Computed properties of V3Cr4 (R3m)

The starting structure is a calculated one from the Alexandria database (agm005533920).

Method
Our DFT code relaxed the cell in r2SCAN, with our DFT code's soft PAW datasets, plane waves to 500 eV, Gaussian smearing of 0.1 eV. That geometry also served for the hybrid HSE06 (our DFT code). A copy was also relaxed with PBEsol (our DFT code) and the machine-learned potential SevenNet-l3i5.

Computing times, on virtual CPUs of a shared AMD EPYC server
Method | k-points | One run
r2SCAN (our DFT code) | 10×10×10 | 89 s on 1 CPU
r2SCAN (VASP) | 10×10×10 | not given
PBEsol (our DFT code) | 10×10×10 | 58 s on 1 CPU
r2SCAN+rVV10 (our DFT code) | 10×10×10 | 57 s on 1 CPU
HSE06 (our DFT code) | 10×10×10 | 66 s on 12 CPUs
HISS (our DFT code) | 10×10×10 | 84 s on 12 CPUs
SevenNet-l3i5 | n/a | under 1 s on 1 CPU
One run is the wall time to compute the 7-atom cell from scratch, at fixed geometry with those k-points, plus any analysis of its bands, orbitals and charges, which differs between methods.

The properties listed below are for a state with no moment on Cr. HSE06 tends to make a metal's bands too wide and its moments too large, so a GGA is often nearer to measurement. The density of states is a broadened average over interpolated bands, and can be 20% or more from the value at the Fermi level itself.

Structure
Trigonal, R3m (No. 160, hexagonal axes), with a = 4.067 Å, c = 17.619 Å
V 3a (0, 0, 0), 3a (0, 0, 0.8518), 3a (0, 0, 0.5720)
Cr 3a (0, 0, 0.7141), 3a (0, 0, 0.4253), 3a (0, 0, 0.2838), 3a (0, 0, 0.1419)

Properties
Property | Method and value
Formation energy (eV/atom) | r2SCAN gives 0.079, PBEsol gives −0.075, SevenNet-l3i5 gives −0.141
Volume per atom (Å³) | r2SCAN gives 12.02, PBEsol gives 11.80, SevenNet-l3i5 gives 12.24
Bulk modulus (GPa) | PBEsol gives 245, SevenNet-l3i5 gives 239
Density of states at E_F (states/eV per atom) | r2SCAN gives 0.69, HSE06 gives 0.51, PBEsol gives 0.67
Shear modulus (GPa) | PBEsol gives 87, SevenNet-l3i5 gives 66
Debye temperature from elasticity (K) | PBEsol gives 510, SevenNet-l3i5 gives 448
Highest phonon at Γ (cm⁻¹) | PBEsol gives 330, SevenNet-l3i5 gives 317

It has no band gap in r2SCAN, and the states at the Fermi level are mainly Cr d and V d. It has none in HSE06 or HISS either.

Stability
At 0 K, PBEsol finds no imaginary vibration at the zone centre. In r2SCAN it is unstable against its elements.